Computed properties of LiAlHf2O6 (Pmm2)

This crystal was modelled from LiInSn2O6 (Pmm2; itself made from PbTiO3 by substitution) by replacing Sn by Hf, then replacing In by Al.

Structure relaxed by PBEsol in the program VASP. Also run on that structure: LAK (VASP). Relaxed separately: the machine-learned potential MACE-MPA-0.

Computing times, on virtual CPUs of a shared server
Method | k-points | One run
PBEsol (VASP) | 8×4×6 | 2.4 min on 1 CPU
LAK (VASP) | 8×4×6 | 5.1 min on 2 CPUs
MACE-MPA-0 | n/a | under 1 s on 1 CPU
One run is the wall time to compute the 10-atom cell from scratch, at fixed geometry with those k-points, plus any analysis of its bands, orbitals and charges, which differs between methods.

An atom moved by 1.4 Å as the cell relaxed, so its bonds may not be those that it was built with. The cell's proportions changed by 44% as it relaxed. A machine-learned potential finds that this structure, once disturbed, distorts and gains at least 153 meV per atom.

The crystal is orthorhombic (Pmm2). Its primitive cell in POSCAR format:
LiAlHf2O6
1.0
3.4313 0 0
0 9.1532 0
0 0 3.9866
Li O Al Hf
1 6 1 2
Direct
0 0.5 0.9564
0.5 0 0.8014
0 0.1676 0.4436
0.5 0.3159 0.9568
0.5 0.5 0.457
0 0.8324 0.4436
0.5 0.6841 0.9568
0 0 0.6911
0.5 0.2824 0.4565
0.5 0.7176 0.4565

Li has 8 O at 2.40 to 2.63 Å; Hf has 5 O at 1.99 to 2.02 Å; Al has 4 O at 1.77 to 1.82 Å.

Property | Method and value
Band gap (eV) | PBEsol gives 2.18, LAK gives 2.94
Formation energy (eV/atom) | PBEsol gives −2.964, MACE-MPA-0 gives −3.060
Volume per atom (Å³) | PBEsol gives 12.52, MACE-MPA-0 gives 12.90
Harmonic-mean electron mass (m_e) | PBEsol gives 0.484

In PBEsol the gap is indirect; the valence edge is mainly O p.

At 0 K, MACE-MPA-0 finds it unstable, with imaginary vibration at the zone centre (down to 261i cm⁻¹).